Relaxed structures: Ba2SiO2S2

Films of Ba2SiO2S2 with (010) faces were cut to different thicknesses. Each has the bulk's composition, and bare surfaces. Indices refer to the conventional cell of the ordered crystal (P21/m). The in-plane lattice was held at the bulk's, and all atoms relaxed.

Ba2SiO2S2 (P21/m), relaxed in HSE06:
{"group": "P2_1/m", "cell": {"a": 6.584, "b": 6.119, "c": 8.148, "beta": 108.53}, "sites": [["Ba", "2e", 0.1902, 0.75, 0.0195], ["Ba", "2e", 0.229, 0.75, 0.5525], ["O", "4f", 0.0629, 0.0325, 0.7424], ["S", "2e", 0.3599, 0.25, 0.0646], ["S", "2e", 0.417, 0.25, 0.6349], ["Si", "2e", 0.2112, 0.25, 0.7906]]}

Ba2SiO2S2 (P21/m), relaxed in r2SCAN+D4:
{"group": "P2_1/m", "cell": {"a": 6.534, "b": 6.127, "c": 8.039, "beta": 108.29}, "sites": [["Ba", "2e", 0.1901, 0.75, 0.0282], ["Ba", "2e", 0.2251, 0.75, 0.5553], ["O", "4f", 0.0587, 0.0334, 0.7484], ["S", "2e", 0.3662, 0.25, 0.0702], ["S", "2e", 0.4061, 0.25, 0.6261], ["Si", "2e", 0.2106, 0.25, 0.7939]]}

The (010) surface of Ba2SiO2S2 (P21/m), 6.1 Å film, relaxed in HSE06:
14
Lattice="8.1401 -0.0081 0 -2.0902 6.2516 0 0 0 18.6954" pbc="T T F"
O 3.801 5.834 7.432
S -0.314 1.943 7.66
S 4.267 2.217 7.703
Ba 6.098 4.743 7.747
Ba 1.959 4.206 7.804
Si 5.957 1.004 8.182
O 0.083 5.418 8.905
O 5.966 0.826 9.79
Si 0.093 5.24 10.513
Ba -0.048 1.501 10.948
Ba 4.091 2.037 10.892
S 1.783 4.027 10.992
S 6.364 4.301 11.036
O 2.249 0.41 11.263

The (010) surface of Ba2SiO2S2 (P21/m), 6.1 Å film, relaxed in PBEsol:
14
Lattice="8.0084 0 0 -2.0503 6.1491 0 0 0 18.6954" pbc="T T F"
O 3.849 5.892 7.084
S -0.21 2.095 7.728
S 4.194 2.291 7.675
Ba 6.048 4.771 7.809
Ba 2.014 4.418 7.948
Si 5.924 1.077 8.004
O 0.085 5.558 9.122
O 5.873 0.591 9.573
Ba 3.944 1.732 10.747
Si 0.034 5.072 10.691
Ba -0.09 1.378 10.887
S 1.764 3.858 11.021
S 6.169 4.054 10.968
O 2.109 0.257 11.611

The (010) surface of Ba2SiO2S2 (P21/m), 6.1 Å film, relaxed in r2SCAN:
14
Lattice="8.0845 0.0056 0 -2.0654 6.231 0 0 0 18.6954" pbc="T T F"
O 3.866 5.959 7.142
S -0.244 2.078 7.678
S 4.245 2.292 7.657
Ba 6.101 4.824 7.775
Ba 2.012 4.429 7.897
Si 5.968 1.079 8.021
O 0.082 5.57 9.098
O 5.937 0.667 9.598
Si 0.051 5.158 10.674
Ba 4.007 1.807 10.798
Ba -0.082 1.413 10.92
S 1.774 3.945 11.038
S 6.263 4.159 11.017
O 2.153 0.277 11.553

The (010) surface of Ba2SiO2S2 (P21/m), 6.1 Å film, relaxed in r2SCAN+D4:
14
Lattice="8.0409 0.0054 0 -2.0544 6.2003 0 0 0 18.6954" pbc="T T F"
O 3.827 5.963 7.07
S -0.261 2.117 7.644
S 4.176 2.284 7.701
Ba 6.023 4.815 7.829
Ba 1.968 4.462 7.874
Si 5.925 1.089 7.983
O 0.049 5.592 9.151
O 5.938 0.614 9.544
Si 0.062 5.116 10.712
Ba 4.018 1.744 10.821
Ba -0.037 1.391 10.866
S 1.811 3.921 10.995
S 6.248 4.089 11.051
O 2.16 0.242 11.626

The (010) surface of Ba2SiO2S2 (P21/m), 9.1 Å film, relaxed in HSE06:
21
Lattice="8.1401 -0.0081 0 -2.0902 6.2516 0 0 0 21.725" pbc="T T F"
O 3.913 6.197 6.879
S -0.285 2.348 7.617
S 4.286 2.499 7.639
Si 6.014 1.25 7.831
Ba 6.106 5.047 7.802
Ba 2.106 4.737 7.938
O 5.975 0.614 9.336
O 0.131 5.911 9.502
Ba -0.202 1.345 10.863
Ba 4.067 1.535 10.863
S 1.772 3.764 10.863
S 6.24 4.116 10.863
Si 0.03 5.037 10.863
O 0.131 5.911 12.223
O 5.975 0.614 12.389
Ba 2.106 4.737 13.787
Si 6.014 1.25 13.894
Ba 6.106 5.047 13.923
S -0.285 2.348 14.108
S 4.286 2.499 14.086
O 3.913 6.197 14.846

The (010) surface of Ba2SiO2S2 (P21/m), 9.1 Å film, relaxed in PBEsol:
21
Lattice="8.0084 0 0 -2.0503 6.1491 0 0 0 21.725" pbc="T T F"
O 3.863 6.111 6.843
S -0.238 2.342 7.679
S 4.176 2.466 7.712
Si 5.928 1.244 7.842
Ba 6.004 4.982 7.855
Ba 2.063 4.697 7.955
O 5.905 0.535 9.334
O 0.095 5.841 9.501
Ba -0.162 1.311 10.863
Ba 4.013 1.484 10.863
S 1.795 3.726 10.863
S 6.105 4.003 10.863
Si 0.017 4.938 10.863
O 0.095 5.841 12.224
O 5.905 0.535 12.391
Ba 2.063 4.697 13.77
Si 5.928 1.244 13.883
Ba 6.004 4.982 13.87
S -0.238 2.342 14.046
S 4.176 2.466 14.013
O 3.863 6.111 14.882

The (010) surface of Ba2SiO2S2 (P21/m), 9.1 Å film, relaxed in r2SCAN:
21
Lattice="8.0845 0.0056 0 -2.0654 6.231 0 0 0 21.725" pbc="T T F"
O 3.9 6.2 6.834
S -0.26 2.347 7.609
S 4.235 2.483 7.649
Si 5.982 1.258 7.811
Ba 6.069 5.051 7.804
Ba 2.081 4.753 7.912
O 5.963 0.586 9.308
O 0.104 5.914 9.507
Ba -0.161 1.329 10.863
Ba 4.053 1.517 10.863
S 1.794 3.791 10.863
S 6.194 4.082 10.863
Si 0.025 5.021 10.863
O 0.104 5.914 12.218
O 5.963 0.586 12.417
Ba 2.081 4.753 13.813
Si 5.982 1.258 13.914
Ba 6.069 5.051 13.921
S -0.26 2.347 14.116
S 4.235 2.483 14.076
O 3.9 6.2 14.891

The (010) surface of Ba2SiO2S2 (P21/m), 9.1 Å film, relaxed in r2SCAN+D4:
21
Lattice="8.0409 0.0054 0 -2.0544 6.2003 0 0 0 21.725" pbc="T T F"
O 3.88 6.175 6.824
S -0.246 2.338 7.621
S 4.201 2.468 7.665
Si 5.951 1.252 7.815
Ba 6.039 5.03 7.805
Ba 2.062 4.735 7.909
O 5.937 0.565 9.305
O 0.093 5.891 9.509
Ba -0.149 1.318 10.863
Ba 4.031 1.505 10.863
S 1.797 3.783 10.863
S 6.151 4.051 10.863
Si 0.02 4.993 10.863
O 0.093 5.891 12.216
O 5.937 0.565 12.42
Ba 2.062 4.735 13.816
Si 5.951 1.252 13.91
Ba 6.039 5.03 13.92
S -0.246 2.338 14.104
S 4.201 2.468 14.06
O 3.88 6.175 14.901

The (010) surface of Ba2SiO2S2 (P21/m), 12.1 Å film, relaxed in HSE06:
28
Lattice="8.1401 -0.0081 0 -2.0902 6.2516 0 0 0 24.7547" pbc="T T F"
O 3.951 5.942 6.974
S -0.23 2.069 7.648
S 4.343 2.277 7.606
Ba 6.193 4.819 7.723
Si 6.044 1.019 7.891
Ba 2.146 4.442 7.938
O 0.175 5.639 9.299
O 5.968 0.465 9.426
Si 0.047 4.886 10.727
Ba 4.049 1.392 10.842
S 6.266 3.953 10.792
Ba -0.202 1.178 10.89
S 1.766 3.615 10.915
O 0.101 5.917 11.977
O 5.949 0.326 12.778
S 4.283 2.628 13.84
Ba 2.001 4.851 13.913
Ba 6.252 5.065 13.865
Si 6.003 1.357 14.028
S -0.216 2.291 13.963
O 0.081 5.778 15.329
O 5.874 0.604 15.456
Ba 3.903 1.801 16.817
Si 0.006 5.225 16.863
Ba -0.143 1.425 17.032
S 1.707 3.966 17.148
S 6.28 4.174 17.106
O 2.099 0.302 17.781

The (010) surface of Ba2SiO2S2 (P21/m), 12.1 Å film, relaxed in PBEsol:
28
Lattice="8.0084 0 0 -2.0503 6.1491 0 0 0 24.7547" pbc="T T F"
O 3.889 5.903 6.901
S -0.204 2.117 7.711
S 4.212 2.276 7.707
Ba 6.058 4.783 7.819
Si 5.948 1.044 7.886
Ba 2.094 4.468 7.982
O 5.901 0.373 9.395
O 0.125 5.632 9.389
Ba 4.002 1.345 10.849
S 6.127 3.851 10.838
Si 0.03 4.799 10.795
Ba -0.156 1.152 10.877
S 1.793 3.588 10.926
O 0.074 5.815 12.075
O 5.884 0.334 12.679
S 4.165 2.561 13.828
S -0.169 2.299 13.916
Ba 1.956 4.805 13.906
Ba 6.114 4.997 13.878
Si 5.928 1.35 13.96
O 5.833 0.517 15.365
O 0.057 5.776 15.359
Ba 3.864 1.681 16.773
Ba -0.1 1.366 16.936
Si 0.01 5.105 16.868
S 1.746 3.873 17.048
S 6.162 4.032 17.044
O 2.069 0.247 17.854

The (010) surface of Ba2SiO2S2 (P21/m), 12.1 Å film, relaxed in r2SCAN:
28
Lattice="8.0845 0.0056 0 -2.0654 6.231 0 0 0 24.7547" pbc="T T F"
O 3.925 5.991 6.875
S -0.226 2.121 7.62
S 4.271 2.294 7.622
Ba 6.126 4.856 7.74
Si 6.001 1.06 7.837
Ba 2.111 4.523 7.912
O 5.957 0.432 9.351
O 0.134 5.703 9.367
Ba 4.039 1.377 10.831
S 6.214 3.933 10.807
Si 0.037 4.882 10.767
Ba -0.16 1.171 10.859
S 1.79 3.654 10.896
O 0.082 5.888 12.044
O 5.937 0.348 12.711
S -0.194 2.304 13.948
S 4.229 2.583 13.858
Ba 1.98 4.86 13.924
Ba 6.179 5.065 13.895
Si 5.982 1.354 13.987
O 5.885 0.533 15.388
O 0.062 5.805 15.403
Ba 3.908 1.713 16.842
Si 0.018 5.176 16.918
Ba -0.107 1.381 17.014
S 1.748 3.942 17.133
S 6.245 4.116 17.135
O 2.094 0.245 17.879

The (010) surface of Ba2SiO2S2 (P21/m), 12.1 Å film, relaxed in r2SCAN+D4:
28
Lattice="8.0409 0.0054 0 -2.0544 6.2003 0 0 0 24.7547" pbc="T T F"
O 3.911 5.971 6.863
S -0.208 2.12 7.634
S 4.241 2.284 7.637
Ba 6.098 4.839 7.748
Si 5.975 1.059 7.837
Ba 2.098 4.515 7.918
O 5.934 0.411 9.344
O 0.127 5.691 9.386
Ba 4.022 1.366 10.831
S 6.171 3.905 10.812
Si 0.035 4.858 10.78
Ba -0.148 1.163 10.86
S 1.795 3.645 10.901
O 0.075 5.86 12.059
O 5.912 0.346 12.696
S -0.185 2.301 13.942
S 4.192 2.561 13.854
Ba 1.964 4.84 13.923
Ba 6.135 5.043 13.894
Si 5.952 1.348 13.975
O 5.859 0.515 15.369
O 0.052 5.794 15.41
Ba 3.888 1.691 16.836
Si 0.011 5.147 16.917
Ba -0.111 1.367 17.006
S 1.746 3.922 17.117
S 6.195 4.086 17.121
O 2.076 0.235 17.892

The (010) surface of Ba2SiO2S2 (P21/m), 15.1 Å film, relaxed in HSE06:
35
Lattice="8.1401 -0.0081 0 -2.0902 6.2516 0 0 0 27.7843" pbc="T T F"
O 3.919 6.102 6.91
S -0.27 2.243 7.606
S 4.303 2.429 7.592
Ba 6.142 4.968 7.74
Si 6.014 1.172 7.837
Ba 2.114 4.625 7.931
O 5.953 0.586 9.361
O 0.146 5.82 9.374
Ba -0.214 1.296 10.832
Ba 4.041 1.516 10.825
S 6.249 4.082 10.808
Si 0.035 5.008 10.774
S 1.759 3.736 10.891
O 0.104 5.982 12.07
O 5.92 0.483 12.572
Si 5.997 1.421 13.892
S -0.236 2.385 13.892
S 4.287 2.698 13.892
Ba 2.014 4.954 13.892
Ba 6.259 5.157 13.892
O 5.92 0.483 15.212
O 0.104 5.982 15.714
S 1.759 3.736 16.894
Ba -0.214 1.296 16.952
Ba 4.041 1.516 16.959
S 6.249 4.082 16.976
Si 0.035 5.008 17.01
O 5.953 0.586 18.423
O 0.146 5.82 18.41
Si 6.014 1.172 19.947
Ba 2.114 4.625 19.854
Ba 6.142 4.968 20.044
S -0.27 2.243 20.178
S 4.303 2.429 20.192
O 3.919 6.102 20.875

The (010) surface of Ba2SiO2S2 (P21/m), 15.1 Å film, relaxed in PBEsol:
35
Lattice="8.0084 0 0 -2.0503 6.1491 0 0 0 27.7843" pbc="T T F"
O 3.869 6.034 6.881
S -0.227 2.254 7.693
S 4.188 2.405 7.708
Ba 6.029 4.912 7.833
Si 5.929 1.174 7.869
Ba 2.073 4.61 7.985
O 5.889 0.49 9.374
O 0.104 5.774 9.439
S 6.115 3.966 10.85
Si 0.019 4.909 10.825
Ba -0.163 1.262 10.857
Ba 3.995 1.459 10.853
S 1.786 3.703 10.921
O 0.069 5.892 12.134
O 5.872 0.448 12.567
Si 5.925 1.406 13.892
S -0.186 2.381 13.892
S 4.166 2.612 13.892
Ba 1.963 4.884 13.892
Ba 6.11 5.078 13.892
O 5.872 0.448 15.217
O 0.069 5.892 15.651
Ba -0.163 1.262 16.928
Ba 3.995 1.459 16.932
S 1.786 3.703 16.863
S 6.115 3.966 16.935
Si 0.019 4.909 16.959
O 0.104 5.774 18.345
O 5.889 0.49 18.41
Ba 2.073 4.61 19.799
Si 5.929 1.174 19.915
Ba 6.029 4.912 19.951
S -0.227 2.254 20.091
S 4.188 2.405 20.076
O 3.869 6.034 20.903

The (010) surface of Ba2SiO2S2 (P21/m), 15.1 Å film, relaxed in r2SCAN:
35
Lattice="8.0845 0.0056 0 -2.0654 6.231 0 0 0 27.7843" pbc="T T F"
O 3.907 6.122 6.828
S -0.248 2.257 7.583
S 4.249 2.419 7.598
Ba 6.098 4.981 7.731
Si 5.983 1.187 7.793
Ba 2.093 4.666 7.894
O 5.944 0.543 9.302
O 0.114 5.844 9.394
Ba -0.167 1.279 10.813
Ba 4.033 1.49 10.81
S 6.199 4.045 10.798
Si 0.025 4.992 10.777
S 1.784 3.768 10.871
O 0.076 5.964 12.082
O 5.924 0.465 12.571
Si 5.978 1.413 13.892
S -0.21 2.389 13.892
S 4.229 2.636 13.892
Ba 1.985 4.948 13.892
Ba 6.176 5.148 13.892
O 5.924 0.465 15.213
O 0.076 5.964 15.703
S 1.784 3.768 16.913
Ba -0.167 1.279 16.972
Ba 4.033 1.49 16.974
S 6.199 4.045 16.987
Si 0.025 4.992 17.007
O 0.114 5.844 18.39
O 5.944 0.543 18.482
Ba 2.093 4.666 19.89
Si 5.983 1.187 19.991
Ba 6.098 4.981 20.053
S -0.248 2.257 20.201
S 4.249 2.419 20.186
O 3.907 6.122 20.956
